Relaxed structures: GaAl3O6

In GaAl3O6, one O atom in 24 (site 1 of 2) was replaced by N, F or Cl. All runs used one cell of 40 atoms, in which the atoms and the lattice relaxed.

N substituting for O (site 1 of 2) in GaAl3O6 (R3), 1 in 24, spin-polarized, relaxed in PBEsol (VASP):
40
Lattice="-0.0112 -5.6026 -4.3912 -4.8674 2.7979 -4.3993 4.8157 2.7811 -4.3531" pbc="T T T"
Al -0.058 -0.03 -11.162
O 0.722 -1.32 -9.899
O -1.546 -0.026 -9.904
O 0.678 1.288 -9.886
Al -2.475 -1.389 -9.046
Al 2.369 -1.425 -9.017
Al -0.04 2.791 -9.028
Ga -0.036 -0.011 -8.432
O -3.23 -2.638 -7.688
O 1.616 -2.64 -7.664
O -0.999 -1.475 -7.678
O 3.836 -1.49 -7.651
O -3.147 -0.123 -7.704
O 1.715 -0.128 -7.658
O 1.425 2.72 -7.69
O -0.71 4.063 -7.663
O -0.829 1.54 -7.629
Al -0.019 -2.801 -6.773
Al -2.511 1.387 -6.782
Al 2.381 1.382 -6.769
Al -2.451 -1.439 -6.362
Al 2.405 -1.413 -6.317
Al -0.048 2.783 -6.314
O 0.746 -4.102 -5.515
O -1.526 -2.841 -5.527
O 0.731 -1.505 -5.508
N -1.669 0.076 -5.507
O 3.164 0.083 -5.49
O -3.986 1.4 -5.538
O 0.891 1.376 -5.511
O -1.729 2.745 -5.519
O 3.114 2.693 -5.49
Al 0.012 -0.023 -4.615
Ga -0.027 -2.808 -4.063
Ga -2.393 1.425 -4.083
Ga 2.412 1.394 -4.038
O -0.788 -1.234 -3.277
O 1.435 -0.064 -3.282
O -0.67 1.296 -3.259
Al -0.022 0.016 -1.935

F substituting for O (site 1 of 2) in GaAl3O6 (R3), 1 in 24, relaxed in PBEsol (VASP):
40
Lattice="-0.0063 -5.6271 -4.4059 -4.8928 2.8166 -4.4167 4.8458 2.7967 -4.3774" pbc="T T T"
Al -0.091 -0.013 -11.198
O 0.728 -1.311 -9.953
O -1.563 -0.019 -9.955
O 0.696 1.311 -9.924
Al -2.454 -1.42 -9.113
Al 2.383 -1.402 -9.057
Al -0.035 2.813 -9.073
Ga -0.041 0 -8.453
O -3.323 -2.559 -7.726
O 1.631 -2.63 -7.693
O -1.015 -1.505 -7.728
O 3.85 -1.475 -7.687
O -3.102 -0.087 -7.67
O 1.723 -0.131 -7.694
O -0.857 1.552 -7.685
O 1.366 2.656 -7.679
O -0.697 4.106 -7.724
Al -0.007 -2.809 -6.796
Al 2.396 1.376 -6.801
Al -2.513 1.484 -6.834
Al -2.507 -1.487 -6.438
Al -0.031 2.785 -6.354
Al 2.412 -1.407 -6.349
O -1.551 -2.835 -5.579
F -1.567 -0.049 -5.628
O -3.99 1.377 -5.613
O -1.721 2.728 -5.595
O 0.763 -4.102 -5.513
O 0.728 -1.494 -5.522
O 3.186 0.097 -5.535
O 0.884 1.363 -5.522
O 3.13 2.721 -5.526
Al 0.081 -0.01 -4.582
Ga 2.442 1.435 -4.06
Ga 0.02 -2.822 -4.034
Ga -2.469 1.447 -3.88
O -0.803 -1.216 -3.337
O 1.467 -0.04 -3.301
O -0.597 1.28 -3.267
Al -0.017 0.016 -1.917

Cl substituting for O (site 1 of 2) in GaAl3O6 (R3), 1 in 24, relaxed in PBEsol (VASP):
40
Lattice="-0.054 -5.6542 -4.4495 -5.0219 2.8405 -4.5251 4.8417 2.7981 -4.3532" pbc="T T T"
Al -0.306 -0.019 -11.323
O 0.591 -1.317 -10.054
O -1.748 -0.018 -10.109
O 0.515 1.289 -10.037
Al -2.626 -1.426 -9.289
Al -0.168 2.834 -9.181
Al 2.265 -1.4 -9.119
Ga -0.165 -0.007 -8.544
O -3.569 -2.543 -7.922
O 1.552 -2.632 -7.75
O -1.147 -1.543 -7.845
O -3.251 -0.084 -7.826
O 1.628 -0.129 -7.758
O -0.967 1.575 -7.807
O -0.812 4.129 -7.828
O 3.774 -1.481 -7.725
O 1.27 2.649 -7.718
Al -0.098 -2.824 -6.853
Al -2.652 1.532 -6.95
Al 2.336 1.365 -6.833
Al -2.716 -1.611 -6.633
Al 2.361 -1.419 -6.391
Al -0.121 2.781 -6.413
O -1.694 -2.89 -5.736
O -4.151 1.411 -5.747
O -1.825 2.777 -5.7
O 0.691 -4.105 -5.554
O 3.143 0.089 -5.557
O 0.858 1.381 -5.556
O 0.691 -1.515 -5.546
Cl -1.743 0.002 -5.549
O 3.084 2.734 -5.525
Al 0.209 -0.011 -4.537
Ga 2.474 1.482 -4.073
Ga 0.01 -2.852 -4.042
Ga -2.509 1.469 -3.739
O -0.796 -1.248 -3.331
O 1.525 -0.006 -3.301
O -0.557 1.254 -3.263
Al -0.042 0.016 -1.889
